Computed properties of BaAu2AgZn2 (P-3m1)

This crystal was built from SrAu2AgZn2 (P-3m1) by replacing Sr by Ba.

Our DFT code relaxed the cell in r2SCAN, with our DFT code's soft PAW datasets, plane waves to 500 eV, Gaussian smearing of 0.1 eV. A copy was also relaxed with PBEsol (our DFT code).

Computing times, on virtual CPUs of a shared AMD EPYC server
Method | k-points | One run
r2SCAN (our DFT code) | 9×9×5 | 42 s on 1 CPU
PBEsol (our DFT code) | 9×9×5 | 31 s on 1 CPU
mBEEF (VASP) | 9×9×5 | not given
rSCAN (VASP) | 9×9×5 | not given
HSE06 (our DFT code) | 7×7×4 | 50 s on 4 CPUs
HSEsol (our DFT code) | 7×7×4 | 53 s on 4 CPUs
One run is the wall time to compute the 6-atom cell from scratch, at fixed geometry with those k-points, plus any analysis of its bands, orbitals and charges, which differs between methods.

The plasma energy is the unscreened one, from the bands' slopes on the Fermi surface, which was sampled on a fine grid of its own, and not on the k-mesh. It is not the plasmon's energy, which is shifted by transitions between bands. Among metals that have been measured, Drude fits to optical data mostly come within 10% of such values for simple and noble metals. They are up to about 40% lower for transition metals and their compounds, and lower still for strongly correlated ones. The mean over directions is a root mean square, and can be far from the value in any one direction: here the values in the basal plane and along c differ by a factor of up to 2.3. Spin-orbit coupling can matter with Au: in tests on metals with 5d elements, it lowered the plasma energy by 5% typically and 17% at most. The resistivity is only the part that phonons cause in a perfect, ordered crystal, by the Boltzmann equation with harmonic phonons and no thermal expansion. In tests, half of 74 compounds measured 1.1 to 2 times r2SCAN's value, or 1.2 to 2.1 times PBEsol's, in part from their defects. A quarter measured more, carbides often several times as much, and a few about a third less than was computed. Spin-orbit coupling is left out, and can matter with Au: in tests with Ta, W, Re, Ir and Pt, leaving it out put the resistivity 4 to 36% low. The mean over directions is the inverse of the mean conductivity, and is near a polycrystal's value.

Method | Formation energy (eV/atom) | Volume per atom (Å³) | Resistivity from phonons at 300 K (mean over directions), in μΩ cm | Drude plasma energy (mean over directions), in eV
r2SCAN | −0.443 | 22.09 | 15.7 | 4.72
PBEsol | −0.391 | 21.33 | 14.1 | 4.77

It has no band gap in r2SCAN. It has none in HSE06 or HSEsol either.

At 0 K, r2SCAN finds no imaginary vibration in a supercell of 192 atoms.

{"space_group": "P-3m1 (No. 164)", "abc_angstrom": [4.52, 4.52, 7.491], "angles": [90, 90, 120], "sites": [["Zn", "2d", 0.6667, 0.3333, 0.3391], ["Ba", "1a", 0, 0, 0], ["Ag", "1b", 0, 0, 0.5], ["Au", "2d", 0.3333, 0.6667, 0.3018]]}